Relaxed structures: Sb4Te3Se3

Biaxial strain was applied to Sb4Te3Se3 in the (001) plane. Positive strain is tensile. Indices refer to the conventional cell of the ordered crystal (Cm). The atoms and the rest of the lattice relaxed, so that the only stress is the imposed one.

Sb4Te3Se3 (Cm), relaxed in LDA (VASP):
{"group": "Cm", "cell": {"a": 19.42, "b": 4.129, "c": 7.12, "beta": 98.06}, "sites": [["Sb", "2a", 0.0942, 0.5, 0.1985], ["Sb", "2a", 0.1035, 0, 0.7065], ["Sb", "2a", 0.401, 0, 0.8095], ["Sb", "2a", 0.4014, 0.5, 0.2843], ["Se", "2a", 0.0015, 0, 0.9994], ["Se", "2a", 0.1735, 0, 0.3942], ["Se", "2a", 0.3197, 0, 0.1007], ["Te", "2a", 0.1943, 0.5, 0.9099], ["Te", "2a", 0.3125, 0.5, 0.5948], ["Te", "2a", 0.4983, 0, 0.5021]]}

Sb4Te3Se3 (Cm), -0.75% biaxial strain in the (001) plane, relaxed in LDA (VASP):
{"group": "Cm", "cell": {"a": 19.275, "b": 4.098, "c": 7.163, "beta": 97.61}, "sites": [["Sb", "2a", 0.0991, 0.5, 0.1902], ["Sb", "2a", 0.0991, 0, 0.7157], ["Sb", "2a", 0.3965, 0.5, 0.2942], ["Sb", "2a", 0.4051, 0, 0.8011], ["Se", "2a", 0.1812, 0.5, 0.8983], ["Se", "2a", 0.3253, 0.5, 0.6063], ["Se", "2a", 0.4982, 0.5, 0.0005], ["Te", "2a", 0.0019, 0.5, 0.4982], ["Te", "2a", 0.1882, 0, 0.4043], ["Te", "2a", 0.3053, 0, 0.0912]]}

Sb4Te3Se3 (Cm), -1.5% biaxial strain in the (001) plane, relaxed in LDA (VASP):
{"group": "Cm", "cell": {"a": 19.126, "b": 4.067, "c": 7.21, "beta": 97.18}, "sites": [["Sb", "2a", 0.099, 0.5, 0.1899], ["Sb", "2a", 0.0998, 0, 0.7159], ["Sb", "2a", 0.3967, 0.5, 0.2947], ["Sb", "2a", 0.4042, 0, 0.8005], ["Se", "2a", 0.1822, 0.5, 0.8976], ["Se", "2a", 0.3241, 0.5, 0.6066], ["Se", "2a", 0.4979, 0.5, 0.0004], ["Te", "2a", 0.0022, 0.5, 0.4986], ["Te", "2a", 0.1888, 0, 0.4036], ["Te", "2a", 0.305, 0, 0.0921]]}

Sb4Te3Se3 (Cm), -2.25% biaxial strain in the (001) plane, relaxed in LDA (VASP):
{"group": "Cm", "cell": {"a": 18.981, "b": 4.036, "c": 7.257, "beta": 96.77}, "sites": [["Sb", "2a", 0.0991, 0.5, 0.1897], ["Sb", "2a", 0.1003, 0, 0.7162], ["Sb", "2a", 0.3969, 0.5, 0.2951], ["Sb", "2a", 0.4035, 0, 0.7999], ["Se", "2a", 0.1831, 0.5, 0.8969], ["Se", "2a", 0.3231, 0.5, 0.607], ["Se", "2a", 0.4977, 0.5, 0.0004], ["Te", "2a", 0.0024, 0.5, 0.4988], ["Te", "2a", 0.1894, 0, 0.4031], ["Te", "2a", 0.3046, 0, 0.0929]]}

Sb4Te3Se3 (Cm), -2.25% biaxial strain in the (001) plane, other dimensions held, relaxed in LDA (VASP):
{"group": "Cm", "cell": {"a": 18.984, "b": 4.036, "c": 7.117, "beta": 97.87}, "sites": [["Sb", "2a", 0.0997, 0.5, 0.192], ["Sb", "2a", 0.1002, 0, 0.7171], ["Sb", "2a", 0.3961, 0.5, 0.2923], ["Sb", "2a", 0.4038, 0, 0.7997], ["Se", "2a", 0.1837, 0.5, 0.8998], ["Se", "2a", 0.3224, 0.5, 0.6038], ["Se", "2a", 0.498, 0.5, 0.001], ["Te", "2a", 0.002, 0.5, 0.4981], ["Te", "2a", 0.1909, 0, 0.4081], ["Te", "2a", 0.3032, 0, 0.0882]]}
